Relaxed structures: AuAgIn2

In AuAgIn2, every Ag atom was replaced by Pd or Sn. Each began in the structure of AuAgIn2, and the atoms and the lattice relaxed within its symmetry.

AuAgIn2 (started in Pm), relaxed in PBEsol (our DFT code) (doubtful: it relaxed to a cell whose proportions differ from the given one's by over 8%):
{"group": "Amm2", "cell": {"a": 4.39, "b": 3.514, "c": 10.576}, "sites": [["Ag", "2a", 0, 0, 0.9952], ["Au", "2b", 0.5, 0, 0.1633], ["In", "2a", 0, 0, 0.7301], ["In", "2b", 0.5, 0, 0.4291]]}

AuAgIn2 (Pm), relaxed in LDA (VASP):
{"group": "Pm", "cell": {"a": 3.493, "b": 4.329, "c": 5.517, "beta": 108.37}, "sites": [["Ag", "1a", 0.994, 0, 0.0012], ["Au", "1b", 0.1639, 0.5, 0.3396], ["In", "1a", 0.7288, 0, 0.4714], ["In", "1b", 0.4309, 0.5, 0.8721]]}

AuPdIn2 (Pm), relaxed in PBEsol (our DFT code) (doubtful: it relaxed to a cell whose proportions differ from the given one's by over 8%):
{"group": "Pm", "cell": {"a": 3.349, "b": 4.333, "c": 5.499, "beta": 106.51}, "sites": [["Au", "1b", 0.1771, 0.5, 0.3367], ["In", "1a", 0.7398, 0, 0.4766], ["In", "1b", 0.4475, 0.5, 0.8718], ["Pd", "1a", 0.0021, 0, 0.9992]]}

AuPdIn2 (Pm), relaxed in N12 (VASP):
{"group": "Pm", "cell": {"a": 3.27, "b": 4.39, "c": 5.566, "beta": 105.93}, "sites": [["Au", "1b", 0.1754, 0.5, 0.3329], ["In", "1a", 0.744, 0, 0.4836], ["In", "1b", 0.4436, 0.5, 0.8659], ["Pd", "1a", 0.0035, 0, 0.0018]]}

AuPdIn2 (Pm), relaxed in HSE06 (our DFT code):
{"group": "Pm", "cell": {"a": 3.279, "b": 4.427, "c": 5.585, "beta": 106.12}, "sites": [["Au", "1b", 0.1671, 0.5, 0.3369], ["In", "1a", 0.7328, 0, 0.4794], ["In", "1b", 0.4304, 0.5, 0.8701], ["Pd", "1a", 0.9874, 0, 0.9978]]}

AuPdIn2 (Pm), relaxed in HSEsol (our DFT code):
{"group": "Pm", "cell": {"a": 3.228, "b": 4.386, "c": 5.513, "beta": 106.07}, "sites": [["Au", "1b", 0.1659, 0.5, 0.3362], ["In", "1a", 0.7317, 0, 0.4792], ["In", "1b", 0.4312, 0.5, 0.8696], ["Pd", "1a", 0.9889, 0, 0.9991]]}

AuSnIn2 (Pm), relaxed in PBEsol (our DFT code):
{"group": "Pm", "cell": {"a": 4.402, "b": 3.523, "c": 6.635, "beta": 109.31}, "sites": [["Au", "1b", 0.1969, 0.5, 0.3768], ["In", "1a", 0.7428, 0, 0.4704], ["In", "1b", 0.4136, 0.5, 0.8186], ["Sn", "1a", 0.0131, 0, 0.0184]]}

AuSnIn2 (Pm), relaxed in LDA (VASP):
{"group": "Pm", "cell": {"a": 4.331, "b": 3.507, "c": 6.587, "beta": 109.16}, "sites": [["Au", "1b", 0.197, 0.5, 0.377], ["In", "1a", 0.7428, 0, 0.4701], ["In", "1b", 0.4131, 0.5, 0.8177], ["Sn", "1a", 0.0137, 0, 0.0195]]}

AuSnIn2 (Pm), relaxed in N12 (VASP):
{"group": "Pm", "cell": {"a": 4.458, "b": 3.48, "c": 6.66, "beta": 109.55}, "sites": [["Au", "1b", 0.1919, 0.5, 0.3702], ["In", "1a", 0.7497, 0, 0.4861], ["In", "1b", 0.4136, 0.5, 0.8161], ["Sn", "1a", 0.0114, 0, 0.0118]]}

AuSnIn2 (Pm), relaxed in HSE06 (our DFT code) (doubtful: it relaxed to a cell whose proportions differ from the given one's by over 8%):
{"group": "Pm", "cell": {"a": 4.623, "b": 3.434, "c": 6.694, "beta": 109.64}, "sites": [["Au", "1b", 0.1941, 0.5, 0.3804], ["In", "1a", 0.7378, 0, 0.4681], ["In", "1b", 0.42, 0.5, 0.8215], ["Sn", "1a", 0.0146, 0, 0.0142]]}

AuSnIn2 (Pm), relaxed in HSEsol (our DFT code) (doubtful: it relaxed to a cell whose proportions differ from the given one's by over 8%):
{"group": "Pm", "cell": {"a": 4.548, "b": 3.392, "c": 6.614, "beta": 109.64}, "sites": [["Au", "1b", 0.1937, 0.5, 0.381], ["In", "1a", 0.7371, 0, 0.4676], ["In", "1b", 0.4203, 0.5, 0.8215], ["Sn", "1a", 0.0154, 0, 0.0141]]}

AuSnIn2 (Pm), held on the lattice of AuAgIn2, relaxed in r2SCAN (our DFT code):
{"group": "Pm", "cell": {"a": 3.589, "b": 4.389, "c": 5.634, "beta": 108.54}, "sites": [["Au", "1b", 0.1874, 0.5, 0.3486], ["In", "1a", 0.7443, 0, 0.4706], ["In", "1b", 0.429, 0.5, 0.8547], ["Sn", "1a", 0.0059, 0, 0.0102]]}

AuSnIn2 (Pm), held on the lattice of AuAgIn2, relaxed in PBEsol (our DFT code) (doubtful: it relaxed to a cell whose proportions differ from the given one's by over 8%):
{"group": "Pm", "cell": {"a": 3.514, "b": 4.389, "c": 5.572, "beta": 108.34}, "sites": [["Au", "1b", 0.1603, 0.5, 0.3432], ["In", "1a", 0.7293, 0, 0.4758], ["In", "1b", 0.4233, 0.5, 0.8517], ["Sn", "1a", 0.0047, 0, 0.0136]]}

AuSnIn2 (Pm), held on the lattice of AuAgIn2, relaxed in N12 (VASP):
{"group": "Pm", "cell": {"a": 3.417, "b": 4.501, "c": 5.592, "beta": 107.19}, "sites": [["Au", "1b", 0.1515, 0.5, 0.3345], ["In", "1a", 0.731, 0, 0.4863], ["In", "1b", 0.4231, 0.5, 0.8426], ["Sn", "1a", 0.0121, 0, 0.0208]]}

AuSnIn2 (Pm), held on the lattice of AuAgIn2, relaxed in HSE06 (our DFT code):
{"group": "Pm", "cell": {"a": 3.559, "b": 4.419, "c": 5.65, "beta": 107.31}, "sites": [["Au", "1b", 0.1687, 0.5, 0.3427], ["In", "1a", 0.7306, 0, 0.4785], ["In", "1b", 0.4167, 0.5, 0.8459], ["Sn", "1a", 0.0017, 0, 0.0171]]}

AuSnIn2 (Pm), held on the lattice of AuAgIn2, relaxed in HSEsol (our DFT code):
{"group": "Pm", "cell": {"a": 3.465, "b": 4.431, "c": 5.473, "beta": 105.56}, "sites": [["Au", "1b", 0.1668, 0.5, 0.3408], ["In", "1a", 0.7223, 0, 0.4785], ["In", "1b", 0.4247, 0.5, 0.8489], ["Sn", "1a", 0.0039, 0, 0.016]]}
